TiMnIrGe (F-43m)

The starting structure is a calculated one from the Open Quantum Materials Database.

Method
Structure relaxed by r2SCAN in our DFT code. Also run on that structure: RPA@r2SCAN (VASP). Relaxed separately: the hybrid HSE06 (our DFT code) and PBEsol (our DFT code).

Computing times, on virtual CPUs of a shared AMD EPYC server
Method | k-points | One run
r2SCAN (our DFT code) | 9×9×9 | 28 s on 1 CPU
r2SCAN (VASP) | 9×9×9 | not given
PBEsol (our DFT code) | 9×9×9 | 17 s on 1 CPU
MS2 (GPAW) | 9×9×9 | not given
HSE06 (our DFT code) | 9×9×9 | 35 s on 4 CPUs
HISS (our DFT code) | 4×4×4 | 28 s on 1 CPU
RPA@r2SCAN (VASP) | n/a | not given
One run is the wall time to compute the 4-atom cell from scratch, at fixed geometry with those k-points, plus any analysis of its bands, orbitals and charges, which differs between methods. Semilocal runs correct the energies, forces and stresses of HISS (our DFT code) for a coarse k-mesh, and a single run's time leaves them out. The RPA's time for a cell covers about twenty starts of its program, on the primitive cell and several k-meshes, which count as one run.

The properties listed below are for a state with no moment on Mn. Spin-orbit coupling is left out of the properties listed below, though the crystal holds Ir. The formation energy's elemental references include antiferromagnetic fcc Mn. The RPA's numerical error is about 5 meV per atom in a crystal with a clear gap and 15 in one without, or at times three times that, so it doesn't resolve smaller differences. Its formation energies count from magnetic elements whose own energies can be 0.1 to 0.2 eV per atom off.

Structure
The crystal is cubic (F-43m). Its primitive cell in extended XYZ format, in Å:
4
Lattice="0 2.9846 2.9846 2.9846 0 2.9846 2.9846 2.9846 0" pbc="T T T"
Ti 0 0 0
Mn 4.477 4.477 4.477
Ge 2.985 2.985 2.985
Ir 1.492 1.492 1.492

Stability
At 0 K, PBEsol finds no imaginary vibration at the zone centre.

Properties
Property | r2SCAN | HSE06 | PBEsol | RPA@r2SCAN
Band gap (eV) | 0.47 | 1.24 | 0.10 | n/a
Formation energy (eV/atom) | −0.518 | −0.407 | −0.575 | −0.578
Volume per atom (Å³) | 13.29 | 13.22 | 13.10 | n/a
Bulk modulus (GPa) | 239 | 244 | 244 | n/a
Harmonic-mean electron mass (m_e) | 0.547 | n/a | n/a | n/a
Harmonic-mean hole mass (m_e) | 0.34 | n/a | n/a | n/a
Shear modulus (GPa) | 118 | 138 | 108 | n/a
Debye temperature from elasticity (K) | 449 | 484 | 430 | n/a

In r2SCAN the gap is indirect; the conduction edge is mainly Ti d. The hybrid HISS in our DFT code disagrees on the band gap, giving 1.65 eV.